Relaxed structures: HfZrC2

In HfZrC2, one C atom in 16 (next to 2 Hf and 4 Zr) was replaced by B, N or P. All runs used one cell of 32 atoms, in which the atoms and the lattice relaxed.

B substituting for C (next to 2 Hf and 4 Zr) in HfZrC2 (P4/mmm), 1 in 16, relaxed in r2SCAN (VASP):
{"group": "I4/mmm", "cell": {"a": 9.364, "c": 9.371}, "sites": [["B", "2a", 0, 0, 0], ["C", "2b", 0, 0, 0.5], ["C", "4c", 0, 0.5, 0], ["C", "8h", 0.2496, 0.2496, 0.5], ["C", "16n", 0, 0.2506, 0.2507], ["Hf", "4d", 0, 0.5, 0.25], ["Hf", "4e", 0, 0, 0.2541], ["Hf", "8f", 0.25, 0.25, 0.25], ["Zr", "8i", 0, 0.2535, 0], ["Zr", "8j", 0, 0.25, 0.5]]}

B substituting for C (next to 2 Hf and 4 Zr) in HfZrC2 (P4/mmm), 1 in 16, relaxed in PBE (Quantum ESPRESSO):
{"group": "I4/mmm", "cell": {"a": 9.378, "c": 9.383}, "sites": [["B", "2a", 0, 0, 0], ["C", "2b", 0, 0, 0.5], ["C", "4c", 0, 0.5, 0], ["C", "8h", 0.2497, 0.2497, 0.5], ["C", "16n", 0, 0.2505, 0.2506], ["Hf", "4d", 0, 0.5, 0.25], ["Hf", "4e", 0, 0, 0.2542], ["Hf", "8f", 0.25, 0.25, 0.25], ["Zr", "8i", 0, 0.2537, 0], ["Zr", "8j", 0, 0.25, 0.5]]}

N substituting for C (next to 2 Hf and 4 Zr) in HfZrC2 (P4/mmm), 1 in 16, relaxed in r2SCAN (VASP):
{"group": "I4/mmm", "cell": {"a": 9.333, "c": 9.331}, "sites": [["C", "2a", 0, 0, 0], ["C", "4c", 0, 0.5, 0], ["C", "8h", 0.2494, 0.2494, 0.5], ["C", "16n", 0, 0.2493, 0.2507], ["Hf", "4d", 0, 0.5, 0.25], ["Hf", "4e", 0, 0, 0.2494], ["Hf", "8f", 0.25, 0.25, 0.25], ["N", "2b", 0, 0, 0.5], ["Zr", "8i", 0, 0.25, 0], ["Zr", "8j", 0, 0.2503, 0.5]]}

N substituting for C (next to 2 Hf and 4 Zr) in HfZrC2 (P4/mmm), 1 in 16, relaxed in PBE (Quantum ESPRESSO):
{"group": "I4/mmm", "cell": {"a": 9.348, "c": 9.345}, "sites": [["C", "2a", 0, 0, 0], ["C", "4c", 0, 0.5, 0], ["C", "8h", 0.2495, 0.2495, 0.5], ["C", "16n", 0, 0.2494, 0.2506], ["Hf", "4d", 0, 0.5, 0.25], ["Hf", "4e", 0, 0, 0.2496], ["Hf", "8f", 0.25, 0.25, 0.25], ["N", "2b", 0, 0, 0.5], ["Zr", "8i", 0, 0.25, 0], ["Zr", "8j", 0, 0.2503, 0.5]]}

P substituting for C (next to 2 Hf and 4 Zr) in HfZrC2 (P4/mmm), 1 in 16, relaxed in r2SCAN (VASP):
{"group": "I4/mmm", "cell": {"a": 9.429, "c": 9.422}, "sites": [["C", "2a", 0, 0, 0], ["C", "4c", 0, 0.5, 0], ["C", "8h", 0.2491, 0.2491, 0], ["C", "16n", 0, 0.251, 0.249], ["Hf", "4d", 0, 0.5, 0.25], ["Hf", "4e", 0, 0, 0.2376], ["Hf", "8f", 0.25, 0.25, 0.25], ["P", "2b", 0, 0, 0.5], ["Zr", "8i", 0, 0.25, 0], ["Zr", "8j", 0, 0.2618, 0.5]]}

P substituting for C (next to 2 Hf and 4 Zr) in HfZrC2 (P4/mmm), 1 in 16, relaxed in PBE (Quantum ESPRESSO):
{"group": "I4/mmm", "cell": {"a": 9.441, "c": 9.438}, "sites": [["C", "2a", 0, 0, 0], ["C", "4c", 0, 0.5, 0], ["C", "8h", 0.2492, 0.2492, 0], ["C", "16n", 0, 0.2509, 0.2491], ["Hf", "4d", 0, 0.5, 0.25], ["Hf", "4e", 0, 0, 0.2375], ["Hf", "8f", 0.25, 0.25, 0.25], ["P", "2b", 0, 0, 0.5], ["Zr", "8i", 0, 0.25, 0], ["Zr", "8j", 0, 0.2619, 0.5]]}
